Relaxed structures: Na3TeF

In Na3TeF, one Te atom in 8 was replaced by S or I. All runs used one cell of 40 atoms, in which the atoms and the lattice relaxed.

Na3TeF (Pm-3m), relaxed in PBEsol+D3(BJ) (SIESTA):
{"group": "Pm-3m", "cell": {"a": 4.586}, "sites": [["F", "1b", 0.5, 0.5, 0.5], ["Na", "3c", 0, 0.5, 0.5], ["Te", "1a", 0, 0, 0]]}

S substituting for Te in Na3TeF (Pm-3m), 1 in 8, relaxed in r2SCAN (VASP):
{"group": "Pm-3m", "cell": {"a": 9.253}, "sites": [["F", "8g", 0.2476, 0.2476, 0.2476], ["Na", "12i", 0, 0.2441, 0.2441], ["Na", "12j", 0.2491, 0.2491, 0.5], ["S", "1a", 0, 0, 0], ["Te", "1b", 0.5, 0.5, 0.5], ["Te", "3c", 0, 0.5, 0.5], ["Te", "3d", 0, 0, 0.5]]}

S substituting for Te in Na3TeF (Pm-3m), 1 in 8, relaxed in PBEsol (VASP):
{"group": "Pm-3m", "cell": {"a": 9.277}, "sites": [["F", "8g", 0.2476, 0.2476, 0.2476], ["Na", "12i", 0, 0.2441, 0.2441], ["Na", "12j", 0.249, 0.249, 0.5], ["S", "1a", 0, 0, 0], ["Te", "1b", 0.5, 0.5, 0.5], ["Te", "3c", 0, 0.5, 0.5], ["Te", "3d", 0, 0, 0.5]]}

S substituting for Te in Na3TeF (Pm-3m), 1 in 8, relaxed in PBEsol+D3(BJ) (SIESTA):
{"group": "Pm-3m", "cell": {"a": 9.107}, "sites": [["F", "8g", 0.248, 0.248, 0.248], ["Na", "12i", 0, 0.2441, 0.2441], ["Na", "12j", 0.2491, 0.2491, 0.5], ["S", "1a", 0, 0, 0], ["Te", "1b", 0.5, 0.5, 0.5], ["Te", "3c", 0, 0.5, 0.5], ["Te", "3d", 0, 0, 0.5]]}

I substituting for Te in Na3TeF (Pm-3m), 1 in 8, relaxed in r2SCAN (VASP):
{"group": "Pm-3m", "cell": {"a": 9.413}, "sites": [["F", "8g", 0.2507, 0.2507, 0.2507], ["I", "1a", 0, 0, 0], ["Na", "12i", 0, 0.2567, 0.2567], ["Na", "12j", 0.2508, 0.2508, 0.5], ["Te", "1b", 0.5, 0.5, 0.5], ["Te", "3c", 0, 0.5, 0.5], ["Te", "3d", 0, 0, 0.5]]}

I substituting for Te in Na3TeF (Pm-3m), 1 in 8, relaxed in PBEsol (VASP):
{"group": "Pm-3m", "cell": {"a": 9.426}, "sites": [["F", "8g", 0.2506, 0.2506, 0.2506], ["I", "1a", 0, 0, 0], ["Na", "12i", 0, 0.2571, 0.2571], ["Na", "12j", 0.2511, 0.2511, 0.5], ["Te", "1b", 0.5, 0.5, 0.5], ["Te", "3c", 0, 0.5, 0.5], ["Te", "3d", 0, 0, 0.5]]}

I substituting for Te in Na3TeF (Pm-3m), 1 in 8, relaxed in PBEsol+D3(BJ) (SIESTA):
{"group": "Pm-3m", "cell": {"a": 9.25}, "sites": [["F", "8g", 0.2503, 0.2503, 0.2503], ["I", "1a", 0, 0, 0], ["Na", "12i", 0, 0.2564, 0.2564], ["Na", "12j", 0.2511, 0.2511, 0.5], ["Te", "1b", 0.5, 0.5, 0.5], ["Te", "3c", 0, 0.5, 0.5], ["Te", "3d", 0, 0, 0.5]]}
